Crystal record: TiRuNi3Si3 (Amm2)

TiRuNi3Si3 was derived from TiRuNi3Al3 (Amm2; itself made from NiAl by substitution) by replacing Al by Si.

How was it computed?
Structure relaxed by PBEsol in the program VASP. Relaxed separately: the machine-learned potential MACE-MPA-0 and r2SCAN (VASP).

Computing times, on virtual CPUs of a shared Intel Xeon server
Method | k-points | One run
PBEsol (VASP) | 9×8×8 | 2.6 min on 1 CPU
r2SCAN (VASP) | 9×8×8 | 1.9 min on 6 CPUs
OFR2 (VASP) | 9×8×8 | 2.1 min on 2 CPUs
MACE-MPA-0 | n/a | under 1 s on 1 CPU
One run is the wall time to compute the 8-atom cell from scratch, at fixed geometry with those k-points, plus any analysis of its bands, orbitals and charges, which differs between methods.

A machine-learned potential finds that this structure, once disturbed, distorts and gains at least 6 meV per atom. The properties listed below are for a state with no moment on Ni. The density of states is a broadened average over interpolated bands, and can be 20% or more from the value at the Fermi level itself.

What does the calculation predict?
Property | PBEsol | MACE-MPA-0 | r2SCAN
Formation energy (eV/atom) | −0.588 | −0.516 | −0.505
Volume per atom (Å³) | 11.86 | 12.09 | 11.94
Density of states at E_F (states/eV per atom) | 0.53 | n/a | 0.48

It has no band gap in PBEsol, and the states at the Fermi level are mainly Ni d and Ti d.

What is known of its stability?
At 0 K, MACE-MPA-0 finds it unstable, with imaginary vibration at the zone centre (down to 38i cm⁻¹).

Where are the atoms?
The crystal is orthorhombic (Amm2). Its primitive cell in POSCAR format:
TiRuNi3Si3
1.0
3.8259 0 0
0 3.1602 -3.9241
0 3.1602 3.9241
Si Ti Ni Ru
3 1 3 1
Direct
0.5 0.2757 0.7425
0.5 0.7425 0.2757
0 0.9838 0.9838
0 0.4993 0.4993
0 0.492 0.9922
0 0.9922 0.492
0.5 0.7939 0.7939
0.5 0.2207 0.2207